Relaxed structures: HfZr4Se7Te3

In HfZr4Se7Te3, one Se atom in 21 (site 7 of 7) was replaced by P, Cl or Br. All runs used one cell of 45 atoms, in which the atoms and the lattice relaxed.

P substituting for Se (site 7 of 7) in HfZr4Se7Te3 (P3m1), 1 in 21, relaxed in r2SCAN+D3(BJ):
{"group": "P31m", "cell": {"a": 6.632, "c": 31.623}, "sites": [["Hf", "3c", 0, 0.3333, 0.8013], ["P", "1a", 0, 0, 0.1531], ["Se", "1a", 0, 0, 0.5447], ["Se", "1a", 0, 0, 0.753], ["Se", "2b", "1/3", "2/3", 0.1497], ["Se", "2b", "1/3", "2/3", 0.5447], ["Se", "2b", "1/3", "2/3", 0.753], ["Se", "3c", 0, 0.6628, 0.2475], ["Se", "3c", 0, 0.6667, 0.8494], ["Se", "3c", 0, 0.6667, 0.4491], ["Se", "3c", 0, 0.6675, 0.0578], ["Te", "1a", 0, 0, 0.3421], ["Te", "1a", 0, 0, 0.9511], ["Te", "2b", "1/3", "2/3", 0.3422], ["Te", "2b", "1/3", "2/3", 0.9511], ["Te", "3c", 0, 0.6667, 0.6515], ["Zr", "3c", 0, 0.3223, 0.1973], ["Zr", "3c", 0, 0.3333, 0.5919], ["Zr", "3c", 0, 0.3333, 0.4015], ["Zr", "3c", 0, 0.3335, 0.0109]]}

P substituting for Se (site 7 of 7) in HfZr4Se7Te3 (P3m1), 1 in 21, relaxed in rVV10:
{"group": "P31m", "cell": {"a": 6.697, "c": 31.69}, "sites": [["Hf", "3c", 0, 0.3333, 0.8012], ["P", "1a", 0, 0, 0.1524], ["Se", "1a", 0, 0, 0.5442], ["Se", "1a", 0, 0, 0.752], ["Se", "2b", "1/3", "2/3", 0.1487], ["Se", "2b", "1/3", "2/3", 0.5442], ["Se", "2b", "1/3", "2/3", 0.752], ["Se", "3c", 0, 0.6624, 0.2481], ["Se", "3c", 0, "2/3", 0.8504], ["Se", "3c", 0, 0.6667, 0.4504], ["Se", "3c", 0, 0.6676, 0.058], ["Te", "1a", 0, 0, 0.3416], ["Te", "1a", 0, 0, 0.9496], ["Te", "2b", "1/3", "2/3", 0.3417], ["Te", "2b", "1/3", "2/3", 0.9496], ["Te", "3c", 0, 0.6667, 0.6528], ["Zr", "3c", 0, 0.3216, 0.197], ["Zr", "3c", 0, 0.3333, 0.5923], ["Zr", "3c", 0, 0.3334, 0.4021], ["Zr", "3c", 0, 0.3336, 0.0103]]}

P substituting for Se (site 7 of 7) in HfZr4Se7Te3 (P3m1), 1 in 21, relaxed in HSE06+D3(BJ):
{"group": "P31m", "cell": {"a": 6.508, "c": 30.345}, "sites": [["Hf", "3c", 0, 0.3333, 0.8013], ["P", "1a", 0, 0, 0.1506], ["Se", "1a", 0, 0, 0.5426], ["Se", "1a", 0, 0, 0.7502], ["Se", "2b", "1/3", "2/3", 0.1476], ["Se", "2b", "1/3", "2/3", 0.5426], ["Se", "2b", "1/3", "2/3", 0.7502], ["Se", "3c", 0, 0.6623, 0.2501], ["Se", "3c", 0, 0.6667, 0.8523], ["Se", "3c", 0, 0.6667, 0.4515], ["Se", "3c", 0, 0.6683, 0.0599], ["Te", "1a", 0, 0, 0.3395], ["Te", "1a", 0, 0, 0.9482], ["Te", "2b", "1/3", "2/3", 0.3396], ["Te", "2b", "1/3", "2/3", 0.9482], ["Te", "3c", 0, 0.6667, 0.6544], ["Zr", "3c", 0, 0.3224, 0.1974], ["Zr", "3c", 0, 0.3333, 0.4013], ["Zr", "3c", 0, 0.3333, 0.5924], ["Zr", "3c", 0, 0.3338, 0.0103]]}

Cl substituting for Se (site 7 of 7) in HfZr4Se7Te3 (P3m1), 1 in 21, relaxed in r2SCAN+D3(BJ):
{"group": "P31m", "cell": {"a": 6.617, "c": 32.009}, "sites": [["Cl", "1a", 0, 0, 0.1529], ["Hf", "3c", 0, "1/3", 0.8004], ["Se", "1a", 0, 0, 0.5462], ["Se", "1a", 0, 0, 0.7526], ["Se", "2b", "1/3", "2/3", 0.1483], ["Se", "2b", "1/3", "2/3", 0.5462], ["Se", "2b", "1/3", "2/3", 0.7526], ["Se", "3c", 0, 0.6667, 0.8481], ["Se", "3c", 0, 0.6667, 0.4515], ["Se", "3c", 0, 0.6668, 0.0546], ["Se", "3c", 0, 0.6734, 0.2464], ["Te", "1a", 0, 0, 0.3457], ["Te", "1a", 0, 0, 0.9486], ["Te", "2b", "1/3", "2/3", 0.3456], ["Te", "2b", "1/3", "2/3", 0.9486], ["Te", "3c", 0, 0.6667, 0.6521], ["Zr", "3c", 0, 0.3333, 0.5932], ["Zr", "3c", 0, 0.3334, 0.0075], ["Zr", "3c", 0, 0.3334, 0.4046], ["Zr", "3c", 0, 0.3524, 0.1986]]}

Cl substituting for Se (site 7 of 7) in HfZr4Se7Te3 (P3m1), 1 in 21, relaxed in rVV10:
{"group": "P31m", "cell": {"a": 6.681, "c": 32.041}, "sites": [["Cl", "1a", 0, 0, 0.1521], ["Hf", "3c", 0, "1/3", 0.8004], ["Se", "1a", 0, 0, 0.5456], ["Se", "1a", 0, 0, 0.7517], ["Se", "2b", "1/3", "2/3", 0.1471], ["Se", "2b", "1/3", "2/3", 0.5456], ["Se", "2b", "1/3", "2/3", 0.7517], ["Se", "3c", 0, 0.6667, 0.8492], ["Se", "3c", 0, 0.6667, 0.4523], ["Se", "3c", 0, 0.6668, 0.0554], ["Se", "3c", 0, 0.6735, 0.2471], ["Te", "1a", 0, 0, 0.3447], ["Te", "1a", 0, 0, 0.9476], ["Te", "2b", "1/3", "2/3", 0.3446], ["Te", "2b", "1/3", "2/3", 0.9477], ["Te", "3c", 0, "2/3", 0.6533], ["Zr", "3c", 0, 0.3333, 0.5933], ["Zr", "3c", 0, 0.3334, 0.0076], ["Zr", "3c", 0, 0.3334, 0.4046], ["Zr", "3c", 0, 0.353, 0.1984]]}

Cl substituting for Se (site 7 of 7) in HfZr4Se7Te3 (P3m1), 1 in 21, relaxed in HSE06+D3(BJ):
{"group": "P31m", "cell": {"a": 6.488, "c": 30.742}, "sites": [["Cl", "1a", 0, 0, 0.151], ["Hf", "3c", 0, 0.3333, 0.8003], ["Se", "1a", 0, 0, 0.5441], ["Se", "1a", 0, 0, 0.7497], ["Se", "2b", "1/3", "2/3", 0.1463], ["Se", "2b", "1/3", "2/3", 0.5441], ["Se", "2b", "1/3", "2/3", 0.7497], ["Se", "3c", 0, 0.6667, 0.8509], ["Se", "3c", 0, 0.6667, 0.4538], ["Se", "3c", 0, 0.6668, 0.0566], ["Se", "3c", 0, 0.6729, 0.2494], ["Te", "1a", 0, 0, 0.3431], ["Te", "1a", 0, 0, 0.9456], ["Te", "2b", "1/3", "2/3", 0.3429], ["Te", "2b", "1/3", "2/3", 0.9456], ["Te", "3c", 0, "2/3", 0.655], ["Zr", "3c", 0, 0.3333, 0.5937], ["Zr", "3c", 0, 0.3334, 0.0069], ["Zr", "3c", 0, 0.3334, 0.4043], ["Zr", "3c", 0, 0.3496, 0.199]]}

Br substituting for Se (site 7 of 7) in HfZr4Se7Te3 (P3m1), 1 in 21, relaxed in r2SCAN+D3(BJ):
{"group": "P31m", "cell": {"a": 6.626, "c": 32.051}, "sites": [["Br", "1a", 0, 0, 0.1484], ["Hf", "3c", 0, 0.3333, 0.8001], ["Se", "1a", 0, 0, 0.5465], ["Se", "1a", 0, 0, 0.7525], ["Se", "2b", "1/3", "2/3", 0.1494], ["Se", "2b", "1/3", "2/3", 0.5465], ["Se", "2b", "1/3", "2/3", 0.7525], ["Se", "3c", 0, 0.6662, 0.0537], ["Se", "3c", 0, 0.6667, 0.8477], ["Se", "3c", 0, 0.6667, 0.4519], ["Se", "3c", 0, 0.6758, 0.2473], ["Te", "1a", 0, 0, 0.3464], ["Te", "1a", 0, 0, 0.948], ["Te", "2b", "1/3", "2/3", 0.3463], ["Te", "2b", "1/3", "2/3", 0.948], ["Te", "3c", 0, 0.6667, 0.6521], ["Zr", "3c", 0, 0.3332, 0.0068], ["Zr", "3c", 0, 0.3333, 0.5933], ["Zr", "3c", 0, 0.3334, 0.4051], ["Zr", "3c", 0, 0.3547, 0.1998]]}

Br substituting for Se (site 7 of 7) in HfZr4Se7Te3 (P3m1), 1 in 21, relaxed in rVV10:
{"group": "P31m", "cell": {"a": 6.69, "c": 32.086}, "sites": [["Br", "1a", 0, 0, 0.1474], ["Hf", "3c", 0, 0.3333, 0.8001], ["Se", "1a", 0, 0, 0.5458], ["Se", "1a", 0, 0, 0.7515], ["Se", "2b", "1/3", "2/3", 0.1482], ["Se", "2b", "1/3", "2/3", 0.5458], ["Se", "2b", "1/3", "2/3", 0.7515], ["Se", "3c", 0, 0.6661, 0.0545], ["Se", "3c", 0, 0.6667, 0.8488], ["Se", "3c", 0, 0.6667, 0.4527], ["Se", "3c", 0, 0.6761, 0.248], ["Te", "1a", 0, 0, 0.3454], ["Te", "1a", 0, 0, 0.947], ["Te", "2b", "1/3", "2/3", 0.3453], ["Te", "2b", "1/3", "2/3", 0.947], ["Te", "3c", 0, 0.6667, 0.6533], ["Zr", "3c", 0, 0.3332, 0.0068], ["Zr", "3c", 0, 0.3333, 0.5934], ["Zr", "3c", 0, 0.3334, 0.4052], ["Zr", "3c", 0, 0.3556, 0.1996]]}

Br substituting for Se (site 7 of 7) in HfZr4Se7Te3 (P3m1), 1 in 21, relaxed in HSE06+D3(BJ):
{"group": "P31m", "cell": {"a": 6.496, "c": 30.782}, "sites": [["Br", "1a", 0, 0, 0.1466], ["Hf", "3c", 0, 0.3333, 0.8], ["Se", "1a", 0, 0, 0.5444], ["Se", "1a", 0, 0, 0.7496], ["Se", "2b", "1/3", "2/3", 0.1473], ["Se", "2b", "1/3", "2/3", 0.5444], ["Se", "2b", "1/3", "2/3", 0.7496], ["Se", "3c", 0, 0.6658, 0.0558], ["Se", "3c", 0, 0.6667, 0.8505], ["Se", "3c", 0, 0.6667, 0.4541], ["Se", "3c", 0, 0.6751, 0.2503], ["Te", "1a", 0, 0, 0.3437], ["Te", "1a", 0, 0, 0.945], ["Te", "2b", "1/3", "2/3", 0.3435], ["Te", "2b", "1/3", "2/3", 0.9451], ["Te", "3c", 0, 0.6667, 0.6549], ["Zr", "3c", 0, 0.3331, 0.0062], ["Zr", "3c", 0, 0.3333, 0.5938], ["Zr", "3c", 0, 0.3334, 0.4047], ["Zr", "3c", 0, 0.3519, 0.2001]]}
